Relaxed structures: HfZrO4

In HfZrO4, every Hf atom was replaced by Si or Ti. Each began in the structure of HfZrO4, and the atoms and the lattice relaxed within its symmetry.

SiZrO4 (P21), relaxed in PBE:
{"group": "P2_1", "cell": {"a": 5.045, "b": 4.84, "c": 5.085, "beta": 97.34}, "sites": [["O", "2a", 0.1244, 0.7559, 0.0669], ["O", "2a", 0.2145, 0.1738, 0.3854], ["O", "2a", 0.2693, 0.6889, 0.5881], ["O", "2a", 0.3456, 0.3315, 0.9106], ["Si", "2a", 0.0581, 0.5352, 0.8017], ["Zr", "2a", 0.4762, 0.5146, 0.2879]]}

TiZrO4 (P21), held on the lattice of HfZrO4, relaxed in PBE:
{"group": "P2_1", "cell": {"a": 5.175, "b": 5.228, "c": 5.365, "beta": 99.66}, "sites": [["O", "2a", 0.0567, 0.2933, 0.1085], ["O", "2a", 0.0705, 0.168, 0.6311], ["O", "2a", 0.4642, 0.7425, 0.6947], ["O", "2a", 0.4657, 0.7743, 0.178], ["Ti", "2a", 0.2741, 0.0768, 0.9749], ["Zr", "2a", 0.2709, 0.4451, 0.4734]]}
